Relaxed structures: NiS2

Films of NiS2 with (001) faces were cut to different thicknesses. Each has the bulk's composition, and bare surfaces. The in-plane lattice was held at the bulk's, and all atoms relaxed.

NiS2 (Pnma), relaxed in PBE (VASP):
{"group": "Pnma", "cell": {"a": 9.306, "b": 3.618, "c": 5.539}, "sites": [["Ni", "4c", 0.135, 0.75, 0.6597], ["S", "4c", 0.0345, 0.75, 0.2828], ["S", "4c", 0.2139, 0.75, 0.0515]]}

The (001) surface of NiS2 (Pnma), 5.5 Å film, relaxed in PBE (VASP):
12
Lattice="9.3061 0 0 0 3.6181 0 0 0 17.9749" pbc="T T F"
S 7.082 0.905 6.612
S 4.374 0.905 7.259
Ni 5.815 2.714 7.398
S 8.983 0.905 7.545
Ni 0.865 2.714 8.25
S 2.636 0.905 8.441
S 6.67 2.714 9.534
Ni 8.442 0.905 9.725
S 0.323 2.714 10.43
Ni 3.491 0.905 10.577
S 4.932 2.714 10.716
S 2.224 2.714 11.363

The (001) surface of NiS2 (Pnma), 8.3 Å film, relaxed in PBE (VASP):
18
Lattice="9.3061 0 0 0 3.6181 0 0 0 20.7434" pbc="T T F"
S 7.194 0.905 6.551
S 4.451 0.905 7.199
Ni 5.889 2.714 7.264
S 8.956 0.905 7.774
Ni 1.154 2.714 8.158
S 2.702 0.905 8.463
S 6.683 2.714 9.38
Ni 8.117 0.905 10.011
S 0.327 2.714 10.218
S 4.98 2.714 10.526
Ni 3.464 0.905 10.732
S 2.03 2.714 11.363
S 7.355 0.905 12.281
Ni 5.807 2.714 12.585
S 4.303 0.905 12.969
S 9.104 0.905 13.544
Ni 1.236 2.714 13.48
S 2.541 0.905 14.192

The (001) surface of NiS2 (Pnma), 11.1 Å film, relaxed in PBE (VASP):
24
Lattice="9.3061 0 0 0 3.6181 0 0 0 23.5119" pbc="T T F"
S 7.164 0.905 6.517
S 4.423 0.905 7.183
Ni 5.85 2.714 7.249
S 8.948 0.905 7.711
Ni 1.17 2.714 8.163
S 2.692 0.905 8.477
S 6.669 2.714 9.354
Ni 8.081 0.905 9.922
S 0.3 2.714 10.204
S 5.006 2.714 10.593
Ni 3.437 0.905 10.761
S 1.997 2.714 11.403
S 7.309 0.905 12.109
Ni 5.869 2.714 12.751
S 4.3 0.905 12.919
S 9.006 0.905 13.308
Ni 1.225 2.714 13.59
S 2.637 0.905 14.158
S 6.614 2.714 15.035
Ni 8.136 0.905 15.349
S 0.358 2.714 15.8
Ni 3.456 0.905 16.262
S 4.884 2.714 16.329
S 2.143 2.714 16.995
